Relaxed structures: RuPt3

Hydrostatic pressure was applied to RuPt3. The atoms and the lattice relaxed at each pressure.

RuPt3 (P4/nmm), relaxed in r2SCAN (VASP):
{"group": "P4/nmm", "origin": 2, "cell": {"a": 2.737, "c": 15.888}, "sites": [["Pt", "2c", 0.25, 0.25, 0.1789], ["Pt", "2c", 0.25, 0.25, 0.4365], ["Pt", "2c", 0.25, 0.25, 0.6914], ["Ru", "2c", 0.25, 0.25, 0.9453]]}

RuPt3 (P4/nmm), relaxed in PBEsol (VASP):
{"group": "P4/nmm", "origin": 2, "cell": {"a": 2.721, "c": 15.755}, "sites": [["Pt", "2c", 0.25, 0.25, 0.1792], ["Pt", "2c", 0.25, 0.25, 0.4365], ["Pt", "2c", 0.25, 0.25, 0.6914], ["Ru", "2c", 0.25, 0.25, 0.9448]]}

RuPt3 (P4/nmm), relaxed in BEEF-vdW (VASP):
{"group": "P4/nmm", "origin": 2, "cell": {"a": 2.769, "c": 16.079}, "sites": [["Pt", "2c", 0.25, 0.25, 0.1782], ["Pt", "2c", 0.25, 0.25, 0.4363], ["Pt", "2c", 0.25, 0.25, 0.692], ["Ru", "2c", 0.25, 0.25, 0.9455]]}

RuPt3 (P4/nmm), at 2.5 GPa, relaxed in r2SCAN (VASP):
{"group": "P4/nmm", "origin": 2, "cell": {"a": 2.73, "c": 15.838}, "sites": [["Pt", "2c", 0.25, 0.25, 0.179], ["Pt", "2c", 0.25, 0.25, 0.4365], ["Pt", "2c", 0.25, 0.25, 0.6914], ["Ru", "2c", 0.25, 0.25, 0.9451]]}

RuPt3 (P4/nmm), at 2.5 GPa, relaxed in PBEsol (VASP):
{"group": "P4/nmm", "origin": 2, "cell": {"a": 2.714, "c": 15.71}, "sites": [["Pt", "2c", 0.25, 0.25, 0.1792], ["Pt", "2c", 0.25, 0.25, 0.4365], ["Pt", "2c", 0.25, 0.25, 0.6914], ["Ru", "2c", 0.25, 0.25, 0.9447]]}

RuPt3 (P4/nmm), at 2.5 GPa, relaxed in BEEF-vdW (VASP):
{"group": "P4/nmm", "origin": 2, "cell": {"a": 2.76, "c": 16.017}, "sites": [["Pt", "2c", 0.25, 0.25, 0.1783], ["Pt", "2c", 0.25, 0.25, 0.4363], ["Pt", "2c", 0.25, 0.25, 0.6919], ["Ru", "2c", 0.25, 0.25, 0.9454]]}

RuPt3 (P4/nmm), at 5 GPa, relaxed in r2SCAN (VASP):
{"group": "P4/nmm", "origin": 2, "cell": {"a": 2.723, "c": 15.791}, "sites": [["Pt", "2c", 0.25, 0.25, 0.1791], ["Pt", "2c", 0.25, 0.25, 0.4365], ["Pt", "2c", 0.25, 0.25, 0.6914], ["Ru", "2c", 0.25, 0.25, 0.945]]}

RuPt3 (P4/nmm), at 5 GPa, relaxed in PBEsol (VASP):
{"group": "P4/nmm", "origin": 2, "cell": {"a": 2.708, "c": 15.665}, "sites": [["Pt", "2c", 0.25, 0.25, 0.1793], ["Pt", "2c", 0.25, 0.25, 0.4365], ["Pt", "2c", 0.25, 0.25, 0.6914], ["Ru", "2c", 0.25, 0.25, 0.9446]]}

RuPt3 (P4/nmm), at 5 GPa, relaxed in BEEF-vdW (VASP):
{"group": "P4/nmm", "origin": 2, "cell": {"a": 2.752, "c": 15.958}, "sites": [["Pt", "2c", 0.25, 0.25, 0.1785], ["Pt", "2c", 0.25, 0.25, 0.4364], ["Pt", "2c", 0.25, 0.25, 0.6919], ["Ru", "2c", 0.25, 0.25, 0.9452]]}

RuPt3 (P4/nmm), at 10 GPa, relaxed in r2SCAN (VASP):
{"group": "P4/nmm", "origin": 2, "cell": {"a": 2.71, "c": 15.701}, "sites": [["Pt", "2c", 0.25, 0.25, 0.1792], ["Pt", "2c", 0.25, 0.25, 0.4365], ["Pt", "2c", 0.25, 0.25, 0.6914], ["Ru", "2c", 0.25, 0.25, 0.9448]]}

RuPt3 (P4/nmm), at 10 GPa, relaxed in PBEsol (VASP):
{"group": "P4/nmm", "origin": 2, "cell": {"a": 2.695, "c": 15.582}, "sites": [["Pt", "2c", 0.25, 0.25, 0.1794], ["Pt", "2c", 0.25, 0.25, 0.4365], ["Pt", "2c", 0.25, 0.25, 0.6914], ["Ru", "2c", 0.25, 0.25, 0.9444]]}

RuPt3 (P4/nmm), at 10 GPa, relaxed in BEEF-vdW (VASP):
{"group": "P4/nmm", "origin": 2, "cell": {"a": 2.736, "c": 15.851}, "sites": [["Pt", "2c", 0.25, 0.25, 0.1787], ["Pt", "2c", 0.25, 0.25, 0.4364], ["Pt", "2c", 0.25, 0.25, 0.6918], ["Ru", "2c", 0.25, 0.25, 0.9449]]}
